Relaxed structures: SiO2

In SiO2, one Si atom in 12 (site 1 of 2) was replaced by Cu or Te. All runs used one cell of 36 atoms, in which the atoms and the lattice relaxed.

Cu substituting for Si (site 1 of 2) in SiO2 (C2/c), 1 in 12, spin-polarized, relaxed in HSE06:
36
Lattice="6.9865 -2.5281 0.0292 1.4435 2.5252 6.9387 -0.0058 -10.1292 0.0113" pbc="T T T"
O 5.038 -3.47 0.406
O 5.251 -8.424 0.542
Si 1.454 -8.965 1.092
Si 1.492 -3.95 1.095
O 6.827 -11.356 1.283
O 2.072 -7.523 1.433
O 6.89 -6.535 1.389
O 2.026 -2.468 1.419
Cu 5.555 -2.393 1.743
Si 5.632 -7.46 1.779
O 4.382 -6.509 2.134
O 2.25 -4.989 2.068
O 2.029 0.065 2.114
O 4.268 -1.235 2.209
Si 2.796 -6.46 2.407
Si 2.659 -1.384 2.425
O 6.042 -3.573 2.996
O 6.009 -8.352 3.063
O 2.491 -6.779 3.96
O 2.367 -1.754 3.967
Si 5.686 -8.726 4.594
Si 5.683 -3.72 4.576
O 6.207 -10.225 4.843
O 4.094 -3.568 4.814
O 4.092 -8.668 4.858
O 6.155 -5.197 4.996
Si 2.851 -7.709 5.231
Si 2.815 -2.671 5.219
O 6.507 -2.637 5.438
O 6.454 -7.722 5.6
O 1.572 -3.624 5.604
O 1.572 1.525 5.613
Si 6.959 -1.14 5.803
Si 6.971 -6.235 5.93
O 3.267 -6.801 6.501
O 3.219 -1.746 6.478

Cu substituting for Si (site 1 of 2) in SiO2 (C2/c), 1 in 12, spin-polarized, relaxed in PBEsol:
36
Lattice="6.9269 -2.4738 0.0428 1.4433 2.4667 6.8765 -0.0119 -9.9284 0.0248" pbc="T T T"
O 4.88 -3.309 0.395
O 5.108 -8.248 0.569
Si 1.448 -8.707 1.073
Si 1.499 -3.793 1.068
O 6.752 -11.051 1.19
O 2.055 -7.232 1.342
O 6.82 -6.345 1.309
O 1.989 -2.272 1.329
Cu 5.519 -2.304 1.744
Si 5.587 -7.279 1.78
O 2.248 -4.744 2.15
O 4.365 -6.313 2.221
O 2.018 0.21 2.194
O 4.247 -1.144 2.319
Si 2.761 -6.252 2.428
Si 2.625 -1.276 2.44
O 6.06 -8.179 3.04
O 6.082 -3.476 2.98
O 2.383 -6.655 3.955
O 2.263 -1.742 3.954
Si 5.659 -8.644 4.537
Si 5.659 -3.733 4.533
O 4.048 -8.568 4.744
O 4.053 -3.577 4.711
O 6.16 -0.25 4.682
O 6.087 -5.254 4.883
Si 2.827 -7.604 5.198
Si 2.798 -2.665 5.182
O 6.476 -2.736 5.52
O 6.418 -7.728 5.648
O 1.578 -3.628 5.639
O 1.575 1.418 5.634
Si 6.888 -1.191 5.786
Si 6.901 -6.207 5.922
O 3.294 -1.731 6.414
O 3.331 -6.701 6.454

Cu substituting for Si (site 1 of 2) in SiO2 (C2/c), 1 in 12, spin-polarized, relaxed in r2SCAN:
36
Lattice="6.8876 -2.4345 0.0618 1.455 2.4287 6.7899 -0.0092 -9.7637 0.0196" pbc="T T T"
O 4.829 -3.251 0.433
O 5.061 -8.096 0.555
Si 1.503 -3.686 1.048
Si 1.446 -8.501 1.054
O 6.718 -10.797 1.198
O 2.057 -7.029 1.282
O 6.793 -6.224 1.299
O 1.975 -2.161 1.276
Cu 5.488 -2.22 1.74
Si 5.562 -7.149 1.767
O 1.995 -9.477 2.227
O 4.355 -6.183 2.227
O 2.257 -4.59 2.161
O 4.22 -1.054 2.276
Si 2.757 -6.099 2.409
Si 2.605 -1.199 2.412
O 6.038 -8.065 3.006
O 6.13 -3.357 2.965
O 2.358 -6.564 3.905
O 2.259 -1.724 3.9
Si 5.634 -8.563 4.482
Si 5.657 -3.717 4.477
O 4.056 -3.551 4.619
O 6.123 -0.331 4.626
O 4.03 -8.466 4.683
O 6.086 -5.241 4.772
Si 2.817 -7.505 5.141
Si 2.807 -2.65 5.11
O 6.442 -2.775 5.537
O 6.396 -7.674 5.606
O 1.596 -3.611 5.573
O 1.568 1.365 5.599
Si 6.851 -1.231 5.758
Si 6.882 -6.157 5.853
O 3.316 -1.721 6.333
O 3.333 -6.596 6.377

Cu substituting for Si (site 1 of 2) in SiO2 (C2/c), 1 in 12, spin-polarized, relaxed in r2SCAN+D3(BJ):
36
Lattice="6.8369 -2.4031 0.081 1.464 2.3976 6.7113 -0.0055 -9.6279 0.0147" pbc="T T T"
O 4.751 -3.209 0.467
O 4.985 -7.978 0.563
Si 1.449 -8.333 1.028
Si 1.506 -3.591 1.022
O 6.671 -10.598 1.173
O 2.058 -6.857 1.224
O 1.967 -2.059 1.222
O 6.744 -6.105 1.263
Cu 5.453 -2.163 1.737
Si 5.528 -7.034 1.758
O 1.989 -9.27 2.236
O 2.247 -4.454 2.175
O 4.339 -6.064 2.252
O 4.202 -0.983 2.273
Si 2.739 -5.97 2.397
Si 2.588 -1.134 2.394
O 6.153 -3.287 2.941
O 6.042 -7.96 2.975
O 2.306 -6.48 3.867
O 2.226 -1.707 3.859
Si 5.609 -8.494 4.429
Si 5.644 -3.711 4.424
O 4.042 -3.542 4.529
O 4.004 -8.387 4.601
O 6.086 -0.402 4.564
O 6.07 -5.241 4.682
Si 2.809 -2.637 5.048
Si 2.806 -7.422 5.085
O 1.612 -3.601 5.538
O 6.402 -2.812 5.54
O 6.359 -7.639 5.588
O 1.569 1.311 5.583
Si 6.803 -1.263 5.733
Si 6.845 -6.119 5.808
O 3.362 -6.505 6.297
O 3.355 -1.702 6.25

Te substituting for Si (site 1 of 2) in SiO2 (C2/c), 1 in 12, relaxed in HSE06:
36
Lattice="6.979 -2.575 -0.241 1.1759 2.5764 6.8845 0.0074 -10.2785 -0.01" pbc="T T T"
O 5.673 -8.577 0.313
O 5.456 -3.755 0.393
O 6.894 -11.745 0.484
Si 1.53 -9.155 0.711
O 2.045 -7.695 1.1
Si 1.392 -3.986 1.158
O 2.019 -2.554 1.502
O 6.929 -6.669 1.632
Si 5.699 -7.712 1.669
O 2.349 -5.17 1.674
O 4.392 -1.391 1.697
O 2.173 -10.245 1.756
Te 5.88 -2.572 1.825
O 4.365 -6.848 1.919
Si 2.774 -6.663 2.086
Si 2.828 -1.374 2.219
O 5.912 -8.755 2.882
O 4.781 -3.677 3.08
O 2.311 -6.971 3.609
O 2.67 -1.528 3.821
Si 5.504 -8.861 4.439
O 3.893 -8.846 4.55
Si 5.094 -3.691 4.665
Si 2.665 -7.868 4.906
O 5.958 -0.014 4.996
O 5.578 -5.152 5.091
O 1.11 -3.299 5.085
O 6.247 -2.602 5.083
Si 2.451 -2.401 5.169
O 6.204 -7.676 5.271
O 3.72 -3.357 5.43
O 1.382 1.536 5.402
Si 6.692 -6.184 5.605
Si 6.825 -1.194 5.641
O 3.177 -6.913 6.096
O 2.352 -1.423 6.443

Te substituting for Si (site 1 of 2) in SiO2 (C2/c), 1 in 12, relaxed in r2SCAN:
36
Lattice="6.912 -2.4642 -0.2245 1.1784 2.4653 6.8142 -0.0701 -10.0549 0.0856" pbc="T T T"
O 5.575 -8.319 0.311
O 5.362 -3.667 0.383
O 6.72 -11.431 0.558
Si 1.42 -8.86 0.827
O 1.815 -7.343 1.159
Si 1.293 -3.799 1.248
O 1.834 -2.315 1.53
Si 5.575 -7.519 1.703
O 6.759 -6.42 1.723
O 4.305 -1.309 1.672
O 2.307 -4.897 1.846
Te 5.807 -2.485 1.821
O 2.104 -9.827 1.966
O 4.214 -6.716 1.986
Si 2.646 -6.43 2.191
Si 2.77 -1.234 2.265
O 5.833 -8.619 2.857
O 4.69 -3.597 3.057
O 2.203 -6.786 3.713
O 2.667 -1.463 3.86
Si 5.441 -8.77 4.415
O 3.838 -8.675 4.552
Si 5.058 -3.706 4.627
O 5.897 -0.199 4.807
O 5.462 -5.223 4.944
Si 2.612 -7.722 4.97
O 1.128 -3.317 5.033
O 6.311 -2.74 5.07
Si 2.441 -2.381 5.179
O 6.232 -7.67 5.283
O 1.436 1.416 5.372
Si 6.639 -6.137 5.548
O 3.738 -3.301 5.455
Si 6.808 -1.278 5.574
O 3.146 -6.801 6.183
O 2.281 -1.428 6.465

Te substituting for Si (site 1 of 2) in SiO2 (C2/c), 1 in 12, relaxed in r2SCAN+D3(BJ):
36
Lattice="6.8579 -2.3803 -0.2071 1.1841 2.3802 6.7577 -0.1229 -9.8692 0.1523" pbc="T T T"
O 5.496 -8.128 0.323
O 5.295 -3.586 0.374
O 6.599 -11.163 0.641
Si 1.344 -8.626 0.919
O 1.675 -7.087 1.222
Si 1.228 -3.665 1.296
O 1.709 -2.15 1.54
Si 5.485 -7.363 1.728
O 4.237 -1.264 1.66
O 6.643 -6.239 1.779
Te 5.751 -2.421 1.821
O 2.28 -4.693 1.948
O 4.112 -6.594 2.022
O 2.048 -9.525 2.102
Si 2.568 -6.242 2.263
Si 2.723 -1.146 2.288
O 5.763 -8.49 2.85
O 4.646 -3.552 3.041
O 2.144 -6.613 3.785
O 2.651 -1.435 3.872
Si 5.382 -8.674 4.406
O 3.79 -8.522 4.565
Si 5.039 -3.708 4.597
O 5.839 -0.318 4.683
O 5.401 -5.248 4.858
Si 2.57 -7.579 5.012
O 1.15 -3.339 5.003
O 6.339 -2.811 5.048
Si 2.438 -2.374 5.175
O 6.238 -7.643 5.295
O 1.459 1.351 5.331
Si 6.603 -6.094 5.518
O 3.753 -3.266 5.46
Si 6.782 -1.32 5.521
O 3.114 -6.688 6.244
O 2.246 -1.433 6.462
